Relaxed structures: GaAl4P2Sb3

Films of GaAl4P2Sb3 with (11-20) faces were cut to different thicknesses. Each has the bulk's composition, and bare surfaces. Indices refer to the conventional cell of the ordered crystal (R3m). The in-plane lattice was held at the bulk's, and all atoms relaxed.

The (11-20) surface of GaAl4P2Sb3 (R3m), 4.2 Å film, relaxed in PBEsol (VASP):
20
Lattice="17.1717 -0.0007 0 -1.0056 7.1254 0 0 0 15.0795" pbc="T T F"
Sb 4.822 6.759 6.046
Sb 8.916 2.729 6.062
Sb 12.006 5.732 6.059
P 16.052 1.339 6.598
P 1.807 3.923 6.591
Ga 9.763 4.948 7.233
Al 6.697 1.848 7.257
Al 2.584 6.017 7.276
Al 13.945 0.72 7.373
Al -0.309 3.38 7.376
Al 13.442 4.283 7.703
Al -0.811 6.943 7.706
Ga 10.266 1.386 7.842
Al 3.088 2.454 7.809
Al 6.194 5.41 7.822
P 2.309 0.361 8.494
P 15.548 4.902 8.482
Sb 12.509 2.17 9.015
Sb 5.326 3.196 9.036
Sb 8.415 6.292 9.013

The (11-20) surface of GaAl4P2Sb3 (R3m), 6.2 Å film, relaxed in PBEsol (VASP):
30
Lattice="17.1717 -0.0007 0 -1.0056 7.1254 0 0 0 17.156" pbc="T T F"
Sb 9.143 2.432 6.1
Sb 12.351 5.35 6.113
Sb 4.853 6.616 6.086
P 16.323 1.147 6.522
P 1.845 3.906 6.512
Al 6.626 1.915 6.807
Ga 9.837 4.873 6.809
Al 14.086 0.632 6.911
Al 2.415 6.133 7.027
Al -0.343 3.375 7.076
Al 17.087 0.149 8.575
P 2.303 0.45 8.578
Ga 9.92 1.735 8.578
Sb 12.587 2.044 8.576
Al 2.587 2.925 8.579
Sb 5.251 3.318 8.582
Al 13.25 4.632 8.576
P 15.645 4.83 8.574
Al 5.705 5.961 8.582
Sb 8.415 6.245 8.58
Al -0.345 3.377 10.076
Al 2.414 6.135 10.131
Al 14.087 0.632 10.24
Ga 9.841 4.872 10.347
Al 6.627 1.915 10.355
P 16.324 1.148 10.628
P 1.843 3.908 10.645
Sb 12.356 5.349 11.041
Sb 9.146 2.432 11.057
Sb 4.85 6.617 11.077

The (11-20) surface of GaAl4P2Sb3 (R3m), 8.3 Å film, relaxed in PBEsol (VASP):
40
Lattice="17.1717 -0.0007 0 -1.0056 7.1254 0 0 0 19.2324" pbc="T T F"
Sb 9.146 2.418 5.996
Sb 12.397 5.364 5.972
Sb 4.773 6.641 5.964
P 16.311 1.174 6.617
P 1.856 3.903 6.63
Ga 9.949 4.785 6.833
Al 6.689 1.826 6.884
Al 14.1 0.563 7.025
Al 2.474 6.101 7.213
Al -0.3 3.359 7.295
Al 5.85 5.819 8.272
Ga 10.001 1.61 8.39
Al 13.288 4.541 8.37
Al 17.094 0.109 8.574
Al 2.69 2.844 8.569
Sb 8.502 6.149 8.561
P 2.303 0.407 8.684
Sb 12.624 1.99 8.656
Sb 5.346 3.234 8.666
P 15.651 4.814 8.677
P 1.8 3.97 10.548
P 16.154 1.251 10.553
Sb 12.121 5.553 10.576
Sb 4.843 6.797 10.568
Sb 9.005 2.586 10.673
Al 16.591 3.671 10.657
Al 2.187 6.407 10.663
Ga 9.498 5.173 10.843
Al 13.791 0.978 10.861
Al 6.353 2.257 10.962
Al -0.803 6.922 11.936
Al 2.976 2.538 12.02
Al 13.597 4.126 12.206
Ga 10.452 1.223 12.401
Al 6.186 5.389 12.35
P 2.358 0.341 12.602
P 15.808 4.737 12.614
Sb 8.643 5.981 13.236
Sb 12.901 1.802 13.26
Sb 5.275 3.079 13.27
